Monoclinic Li2SnGeSeS3 from first principles

This crystal was modelled from Li2SnGeS4 (Cm) by replacing 25% of the S by Se in an ordered pattern.

Method
HSE06: hybrid DFT (our DFT code), gave the structure
r2SCAN: meta-GGA DFT (our DFT code), relaxed for itself
SevenNet-l3i5: machine-learned potential, relaxed for itself

Computing times, on virtual CPUs of a shared AMD EPYC server
Method | k-points | One run
HSE06 (our DFT code) | 3×3×3 | 55 s on 1 CPU
r2SCAN (our DFT code) | 5×5×5 | 58 s on 1 CPU
mBJ (VASP) | 5×5×5 | not given
SevenNet-l3i5 | n/a | under 1 s on 1 CPU
One run is the wall time to compute the 8-atom cell from scratch, at fixed geometry with those k-points, plus any analysis of its bands, orbitals and charges, which differs between methods. Semilocal runs correct the energies, forces and stresses of HSE06 (our DFT code) for a coarse k-mesh, and a single run's time leaves them out.

The formation energy's elemental references include the S8 molecule. The HSE06 k-mesh is coarse, which can put its gap about 0.05 eV off.

Structure
{"space_group": "Cm (No. 8)", "abc_angstrom": [8.471, 9.22, 6.043], "angles": [90, 130.04, 90], "sites": [["Li", "4b", 0.0072, 0.2541, 0.9962], ["Se", "2a", 0.8547, 0, 0.9465], ["S", "2a", 0.5325, 0, 0.1688], ["S", "4b", 0.344, 0.1962, 0.483], ["Ge", "2a", 0.5064, 0, 0.5154], ["Sn", "2a", 0.9383, 0, 0.4741]]}

Li has 3 S at 2.45 to 2.51 and 1 Se at 2.60 Å; Sn has 3 S at 2.66 to 2.92 and 1 Se at 2.79 Å; Ge has 3 S at 2.20 to 2.24 and 1 Se at 2.37 Å.

Stability
At 0 K, HSE06 finds no imaginary vibration at the zone centre, though PBEsol in our DFT code finds a vibration that is very soft or unstable.

Properties
Property | HSE06 | r2SCAN | SevenNet-l3i5
Band gap (eV) | 2.44 | 2.04 | n/a
Formation energy (eV/atom) | −0.819 | −0.864 | −0.749
Volume per atom (Å³) | 22.58 | 22.62 | 23.31
Bulk modulus (GPa) | n/a | n/a | 24
Harmonic-mean hole mass (m_e) | n/a | 0.57 | n/a

In HSE06 the gap is indirect.